Relaxed structures: Y4Se3S

One point defect at a time was put into Y4Se3S: S vacancy; Se vacancy; S-on-Se antisite. The perfect cell has 32 atoms. Its lattice was held, and the atoms relaxed.

Y4Se3S (Pm-3m), relaxed in r2SCAN (VASP):
{"group": "Pm-3m", "cell": {"a": 5.705}, "sites": [["S", "1b", 0.5, 0.5, 0.5], ["Se", "3d", 0, 0, 0.5], ["Y", "1a", 0, 0, 0], ["Y", "3c", 0, 0.5, 0.5]]}

A neutral S vacancy in Y4Se3S (Pm-3m), 32-atom cell, relaxed in r2SCAN (VASP):
{"group": "Im-3m", "cell": {"a": 11.41}, "sites": [["S", "6b", 0, 0, 0.5], ["Se", "24h", 0, 0.2496, 0.2496], ["Y", "8c", 0.25, 0.25, 0.25], ["Y", "12d", 0, 0.25, 0.5], ["Y", "12e", 0, 0, 0.258]]}

A neutral S vacancy in Y4Se3S (Pm-3m), 32-atom cell, relaxed in PBEsol (VASP):
{"group": "Im-3m", "cell": {"a": 11.275}, "sites": [["S", "6b", 0, 0, 0.5], ["Se", "24h", 0, 0.2492, 0.2492], ["Y", "8c", 0.25, 0.25, 0.25], ["Y", "12d", 0, 0.25, 0.5], ["Y", "12e", 0, 0, 0.2619]]}

A neutral Se vacancy in Y4Se3S (Pm-3m), 32-atom cell, relaxed in r2SCAN (VASP):
{"group": "I4/mmm", "cell": {"a": 11.41, "c": 11.41}, "sites": [["S", "8h", 0.2487, 0.2487, 0], ["Se", "2a", 0, 0, 0], ["Se", "4c", 0, 0.5, 0], ["Se", "16n", 0, 0.2506, 0.2493], ["Y", "4d", 0, 0.5, 0.25], ["Y", "4e", 0, 0, 0.2629], ["Y", "8f", 0.25, 0.25, 0.25], ["Y", "8i", 0, 0.25, 0], ["Y", "8j", 0, 0.2392, 0.5]]}

A neutral Se vacancy in Y4Se3S (Pm-3m), 32-atom cell, relaxed in PBEsol (VASP):
{"group": "I4/mmm", "cell": {"a": 11.275, "c": 11.275}, "sites": [["S", "8h", 0.2499, 0.2499, 0], ["Se", "2a", 0, 0, 0], ["Se", "4c", 0, 0.5, 0], ["Se", "16n", 0, 0.2499, 0.2501], ["Y", "4d", 0, 0.5, 0.25], ["Y", "4e", 0, 0, 0.2532], ["Y", "8f", 0.25, 0.25, 0.25], ["Y", "8i", 0, 0.2498, 0], ["Y", "8j", 0, 0.2461, 0.5]]}

A neutral S-on-Se antisite in Y4Se3S (Pm-3m), 32-atom cell, relaxed in r2SCAN (VASP):
{"group": "I4/mmm", "cell": {"a": 11.41, "c": 11.41}, "sites": [["S", "2b", 0, 0, 0.5], ["S", "8h", 0.2499, 0.2499, 0.5], ["Se", "2a", 0, 0, 0], ["Se", "4c", 0, 0.5, 0], ["Se", "16n", 0, 0.2499, 0.25], ["Y", "4d", 0, 0.5, 0.25], ["Y", "4e", 0, 0, 0.2617], ["Y", "8f", 0.25, 0.25, 0.25], ["Y", "8i", 0, 0.2505, 0], ["Y", "8j", 0, 0.2395, 0.5]]}

A neutral S-on-Se antisite in Y4Se3S (Pm-3m), 32-atom cell, relaxed in PBEsol (VASP):
{"group": "I4/mmm", "cell": {"a": 11.275, "c": 11.275}, "sites": [["S", "2b", 0, 0, 0.5], ["S", "8h", 0.2498, 0.2498, 0.5], ["Se", "2a", 0, 0, 0], ["Se", "4c", 0, 0.5, 0], ["Se", "16n", 0, 0.2499, 0.25], ["Y", "4d", 0, 0.5, 0.25], ["Y", "4e", 0, 0, 0.2604], ["Y", "8f", 0.25, 0.25, 0.25], ["Y", "8i", 0, 0.2504, 0], ["Y", "8j", 0, 0.2407, 0.5]]}
